Relaxed structures: Sc3Cd2InO8

The amount of Ga in Sc3Cd2InO8 was varied, by putting it in place of one Cd atom (site 2 of 2) in cells of 56 and 28 atoms. In each cell the atoms and the lattice relaxed.

Sc3Cd2InO8 (Cm), relaxed in r2SCAN+D3(BJ):
{"group": "Cm", "cell": {"a": 18.439, "b": 3.425, "c": 5.973, "beta": 95.94}, "sites": [["Cd", "2a", 0.3361, 0, 0.1123], ["Cd", "2a", 0.3394, 0.5, 0.6096], ["In", "2a", 0.0074, 0, 0.0034], ["O", "2a", 0.0607, 0, 0.3564], ["O", "2a", 0.0609, 0.5, 0.8528], ["O", "2a", 0.1689, 0.5, 0.5577], ["O", "2a", 0.1738, 0, 0.0592], ["O", "2a", 0.2881, 0, 0.431], ["O", "2a", 0.2892, 0.5, 0.924], ["O", "2a", 0.4538, 0, 0.1597], ["O", "2a", 0.4564, 0.5, 0.6441], ["Sc", "2a", 0.0137, 0.5, 0.5054], ["Sc", "2a", 0.1755, 0, 0.392], ["Sc", "2a", 0.1762, 0.5, 0.8924]]}

Ga substituting for Cd (site 2 of 2) in Sc3Cd2InO8 (Cm), 12.5% Ga, relaxed in r2SCAN:
56
Lattice="0.6502 -6.8652 -5.9515 -0.6549 -6.8662 5.9522 -9.1898 5.1461 -0.0348" pbc="T T T"
Cd -2.44 -5.117 -5.317
O -7.639 -1.707 -3.844
Sc -5.585 -5.15 -3.633
Sc -5.542 -1.714 -3.644
O -3.519 -5.148 -3.424
Sc -8.64 -3.369 -3.014
Sc -8.663 0.012 -2.979
O -5.66 -6.888 -2.654
O -5.766 -3.425 -2.658
O -5.685 0.009 -2.642
Cd -2.748 -6.885 -2.344
Cd -2.696 -3.427 -2.338
O -0.916 -10.328 -2.135
O -0.584 -6.86 -2.14
O -0.542 -3.424 -2.124
O -7.989 -6.816 -0.971
O -8 -3.49 -0.956
O -7.956 -0.014 -0.916
O -7.966 3.434 -0.883
O -3.725 -10.295 -0.704
Sc -5.882 -6.863 -0.669
Sc -5.883 -3.443 -0.666
Sc -5.868 -0.006 -0.651
O -3.83 -3.425 -0.469
O -3.82 -6.858 -0.436
O -3.814 -0.02 -0.422
In -9.071 -8.571 -0.03
In -9.109 -5.156 -0.035
In -9.066 -1.724 -0.033
In -9.063 1.709 -0.004
O -6.021 -8.591 0.313
O -6.022 1.732 0.332
O -5.986 -5.155 0.362
O -6.021 -1.732 0.352
Cd -3.057 -8.604 0.623
Cd -3.118 -5.133 0.691
Cd -3.086 -1.738 0.705
O -0.946 -12.017 0.936
O -0.958 -5.152 0.924
O -0.931 -1.709 0.949
O -0.912 -8.579 0.959
O -8.285 -5.185 2.095
O -8.297 -1.673 2.105
O -8.346 1.697 2.178
Sc -6.235 -5.145 2.324
Sc -6.234 -1.733 2.321
O -4.147 -8.569 2.512
O -4.098 -4.928 2.703
O -4.097 -1.96 2.694
Sc -9.373 -0.038 2.941
Sc -9.229 -3.448 2.982
O -6.553 -3.437 3.289
Cd -3.383 -6.853 3.629
Ga -3.426 -3.441 3.627
O -1.224 -6.887 3.819
Sc -6.555 -3.433 5.277

Ga substituting for Cd (site 2 of 2) in Sc3Cd2InO8 (Cm), 12.5% Ga, relaxed in PBEsol:
56
Lattice="0.6476 -6.8393 -5.9358 -0.6525 -6.8403 5.9363 -9.1581 5.1265 -0.0351" pbc="T T T"
Cd -2.431 -5.1 -5.3
O -7.612 -1.699 -3.83
Sc -5.572 -5.131 -3.623
Sc -5.525 -1.708 -3.633
O -3.51 -5.13 -3.412
Sc -8.592 -3.353 -3.006
Sc -8.624 0.014 -2.97
O -5.762 -3.412 -2.651
O -5.655 -6.861 -2.646
O -5.681 0.008 -2.635
Cd -2.726 -6.858 -2.338
Cd -2.677 -3.415 -2.334
O -0.897 -10.293 -2.133
O -0.576 -6.834 -2.144
O -0.536 -3.41 -2.128
O -7.96 -6.794 -0.97
O -7.971 -3.475 -0.956
O -7.929 -0.013 -0.916
O -7.937 3.421 -0.886
O -3.715 -10.256 -0.695
Sc -5.864 -6.839 -0.667
Sc -5.865 -3.43 -0.663
Sc -5.85 -0.005 -0.649
O -3.815 -3.411 -0.474
O -3.806 -6.831 -0.44
O -3.8 -0.021 -0.427
In -9.047 -8.538 -0.034
In -9.087 -5.137 -0.043
In -9.041 -1.718 -0.036
In -9.039 1.702 -0.006
O -6.004 -8.559 0.315
O -6.007 1.724 0.333
O -5.973 -5.136 0.359
O -6.007 -1.725 0.351
Cd -3.045 -8.569 0.625
Cd -3.106 -5.112 0.688
Cd -3.073 -1.731 0.702
O -0.946 -11.971 0.941
O -0.958 -5.134 0.929
O -0.912 -8.546 0.962
O -0.93 -1.703 0.953
O -8.257 -5.163 2.093
O -8.268 -1.67 2.104
O -8.318 1.69 2.177
Sc -6.216 -5.127 2.316
Sc -6.212 -1.725 2.314
O -4.134 -8.536 2.508
O -4.089 -4.918 2.691
O -4.087 -1.944 2.684
Sc -9.331 -0.041 2.935
Sc -9.183 -3.436 2.974
O -6.532 -3.424 3.281
Cd -3.36 -6.827 3.619
Ga -3.406 -3.429 3.617
O -1.215 -6.863 3.799
Sc -6.531 -3.421 5.265

Ga substituting for Cd (site 2 of 2) in Sc3Cd2InO8 (Cm), 12.5% Ga, relaxed in r2SCAN+D3(BJ):
56
Lattice="0.6496 -6.8471 -5.9353 -0.6522 -6.8473 5.9353 -9.1583 5.1337 -0.0334" pbc="T T T"
Cd -2.433 -5.099 -5.302
O -7.613 -1.701 -3.835
Sc -5.565 -5.135 -3.623
Sc -5.523 -1.709 -3.634
O -3.505 -5.131 -3.412
Sc -8.608 -3.363 -3.003
Sc -8.631 0.011 -2.971
O -5.753 -3.415 -2.651
O -5.639 -6.868 -2.646
O -5.667 0.01 -2.635
Cd -2.736 -6.866 -2.339
Cd -2.68 -3.416 -2.331
O -0.905 -10.295 -2.13
O -0.581 -6.843 -2.133
O -0.534 -3.413 -2.119
O -7.96 -6.796 -0.967
O -7.971 -3.48 -0.949
O -7.929 -0.013 -0.911
O -7.94 3.426 -0.873
O -3.711 -10.265 -0.705
Sc -5.86 -6.844 -0.667
Sc -5.862 -3.433 -0.664
Sc -5.848 -0.005 -0.649
O -3.814 -3.414 -0.47
O -3.804 -6.842 -0.435
O -3.798 -0.017 -0.422
In -9.04 -8.547 -0.028
In -9.077 -5.142 -0.033
In -9.036 -1.718 -0.032
In -9.033 1.705 -0.002
O -5.999 -8.566 0.312
O -6 1.728 0.332
O -5.961 -5.141 0.361
O -5.999 -1.727 0.351
Cd -3.043 -8.582 0.623
Cd -3.11 -5.119 0.69
Cd -3.077 -1.731 0.703
O -0.944 -11.986 0.933
O -0.958 -5.138 0.922
O -0.93 -1.706 0.949
O -0.907 -8.556 0.96
O -8.254 -5.174 2.084
O -8.267 -1.663 2.096
O -8.318 1.692 2.17
Sc -6.21 -5.13 2.318
Sc -6.209 -1.727 2.314
O -4.132 -8.545 2.506
O -4.084 -4.913 2.698
O -4.085 -1.954 2.687
Sc -9.34 -0.038 2.933
Sc -9.185 -3.438 2.976
O -6.546 -3.426 3.278
Cd -3.367 -6.833 3.617
Ga -3.41 -3.429 3.617
O -1.216 -6.871 3.808
Sc -6.531 -3.423 5.263

Ga substituting for Cd (site 2 of 2) in Sc3Cd2InO8 (Cm), 25% Ga, relaxed in r2SCAN:
28
Lattice="0.0518 6.9065 -0.0424 -0.6392 3.4115 5.9111 9.1136 1.7952 -0.005" pbc="T T T"
In 0.157 6.919 -0.035
O 3.268 3.508 0.346
O 3.195 6.916 0.317
Cd 6.084 3.518 0.695
Cd 6.042 6.867 0.66
O 8.265 3.538 0.948
O 8.195 7.005 0.878
O 0.938 3.557 2.079
O 0.889 6.863 2.16
Sc 2.998 3.471 2.308
Sc 2.946 6.918 2.296
O 5.071 3.188 2.701
O 5.04 7.131 2.663
Sc 0.102 1.865 2.928
Sc -0.198 5.187 2.949
O 2.581 8.672 3.211
O 2.971 5.194 3.276
Cd 5.785 5.167 3.55
Ga 5.743 8.598 3.589
O 7.962 5.214 3.773
O 7.585 8.507 3.811
O 0.622 5.214 4.97
O 0.577 8.548 4.992
Sc 2.644 8.613 5.222
O 4.777 8.602 5.194
Sc 2.708 5.172 5.267
O 4.76 5.159 5.497
In -0.566 6.882 5.858

Ga substituting for Cd (site 2 of 2) in Sc3Cd2InO8 (Cm), 25% Ga, relaxed in PBEsol:
28
Lattice="0.0509 6.8792 -0.0411 -0.6359 3.3991 5.8955 9.0891 1.7871 -0.0018" pbc="T T T"
In 0.154 6.894 -0.037
O 3.247 3.493 0.345
O 3.176 6.889 0.319
Cd 6.072 3.5 0.695
Cd 6.029 6.844 0.66
O 8.172 6.976 0.886
O 8.239 3.525 0.957
O 0.938 3.543 2.081
O 0.886 6.84 2.164
Sc 2.987 3.46 2.302
Sc 2.932 6.89 2.291
O 5.058 3.186 2.69
O 5.027 7.091 2.654
Sc 0.115 1.859 2.922
Sc -0.192 5.165 2.945
O 2.576 8.638 3.206
O 2.95 5.174 3.27
Cd 5.779 5.146 3.547
Ga 5.735 8.562 3.582
O 7.943 5.192 3.755
O 7.579 8.473 3.795
O 0.621 5.189 4.956
O 0.579 8.517 4.974
Sc 2.635 8.58 5.212
O 4.765 8.567 5.194
Sc 2.698 5.152 5.255
O 4.746 5.141 5.48
In -0.568 6.855 5.839

Ga substituting for Cd (site 2 of 2) in Sc3Cd2InO8 (Cm), 25% Ga, relaxed in r2SCAN+D3(BJ):
28
Lattice="0.045 6.8828 -0.0381 -0.6379 3.404 5.8984 9.0767 1.7804 -0.0007" pbc="T T T"
In 0.15 6.893 -0.029
O 3.252 3.491 0.348
O 3.177 6.89 0.322
Cd 6.054 3.508 0.696
Cd 6.01 6.836 0.665
O 8.155 6.971 0.886
O 8.226 3.514 0.953
O 0.927 3.54 2.077
O 0.881 6.836 2.156
Sc 2.98 3.457 2.305
Sc 2.932 6.894 2.296
O 5.047 3.179 2.695
O 5.019 7.11 2.663
Sc 0.088 1.845 2.929
Sc -0.198 5.165 2.944
O 2.562 8.639 3.21
O 2.955 5.174 3.272
Cd 5.756 5.149 3.541
Ga 5.723 8.573 3.584
O 7.924 5.188 3.774
O 7.563 8.497 3.8
O 0.615 5.196 4.963
O 0.568 8.521 4.989
Sc 2.629 8.584 5.215
O 4.756 8.574 5.183
Sc 2.697 5.155 5.258
O 4.743 5.143 5.488
In -0.569 6.86 5.852
